Relaxed structures: NbCl4

In NbCl4, every Nb atom was replaced by Mo or Ta. Each began in the structure of NbCl4, and the atoms and the lattice relaxed within its symmetry.

NbCl4 (C2/m), relaxed in r2SCAN+rVV10 (VASP):
{"group": "C2/m", "cell": {"a": 11.672, "b": 6.792, "c": 8.142, "beta": 131.87}, "sites": [["Cl", "4i", 0.191, 0.5, 0.1592], ["Cl", "4i", 0.2183, 0, 0.1814], ["Cl", "8j", 0.0309, 0.2448, 0.31], ["Nb", "4g", 0, 0.2195, 0]]}

MoCl4 (C2/m), relaxed in r2SCAN+rVV10 (VASP) (doubtful: the cells may be in different spin or electronic states, so their differences needn't come from the stated change):
{"group": "C2/m", "cell": {"a": 11.612, "b": 6.461, "c": 8.087, "beta": 131.56}, "sites": [["Cl", "4i", 0.1869, 0.5, 0.1551], ["Cl", "4i", 0.2222, 0, 0.1842], ["Cl", "8j", 0.0308, 0.2366, 0.309], ["Mo", "4g", 0, 0.2061, 0]]}

MoCl4 (C2/m), relaxed in rev-vdW-DF2 (VASP):
{"group": "C2/m", "cell": {"a": 11.557, "b": 6.48, "c": 8.114, "beta": 131.83}, "sites": [["Cl", "4i", 0.1886, 0.5, 0.155], ["Cl", "4i", 0.2235, 0, 0.1838], ["Cl", "8j", 0.033, 0.2369, 0.3109], ["Mo", "4g", 0, 0.2081, 0]]}

TaCl4 (C2/m), relaxed in r2SCAN+rVV10 (VASP):
{"group": "C2/m", "cell": {"a": 11.72, "b": 6.753, "c": 8.15, "beta": 131.78}, "sites": [["Cl", "4i", 0.1893, 0.5, 0.1584], ["Cl", "4i", 0.2181, 0, 0.1821], ["Cl", "8j", 0.03, 0.2445, 0.3088], ["Ta", "4g", 0, 0.2184, 0]]}

TaCl4 (C2/m), relaxed in rev-vdW-DF2 (VASP):
{"group": "C2/m", "cell": {"a": 11.715, "b": 6.764, "c": 8.174, "beta": 131.81}, "sites": [["Cl", "4i", 0.1899, 0.5, 0.1579], ["Cl", "4i", 0.2187, 0, 0.1813], ["Cl", "8j", 0.031, 0.2446, 0.3097], ["Ta", "4g", 0, 0.2193, 0]]}

MoCl4 (C2/m), held on the lattice of NbCl4, spin-polarized, relaxed in r2SCAN+rVV10 (VASP) (doubtful: the cells may be in different spin or electronic states, so their differences needn't come from the stated change):
{"group": "C2/m", "cell": {"a": 11.67, "b": 6.793, "c": 8.141, "beta": 131.85}, "sites": [["Cl", "4i", 0.1822, 0.5, 0.1549], ["Cl", "4i", 0.2151, 0, 0.1831], ["Cl", "8j", 0.0266, 0.2376, 0.3048], ["Mo", "4g", 0, 0.2117, 0]]}

MoCl4 (C2/m), held on the lattice of NbCl4, spin-polarized, relaxed in rev-vdW-DF2 (VASP):
{"group": "C2/m", "cell": {"a": 11.663, "b": 6.798, "c": 8.159, "beta": 131.86}, "sites": [["Cl", "4i", 0.1823, 0.5, 0.1543], ["Cl", "4i", 0.216, 0, 0.1829], ["Cl", "8j", 0.0271, 0.2373, 0.3051], ["Mo", "4g", 0, 0.2116, 0]]}
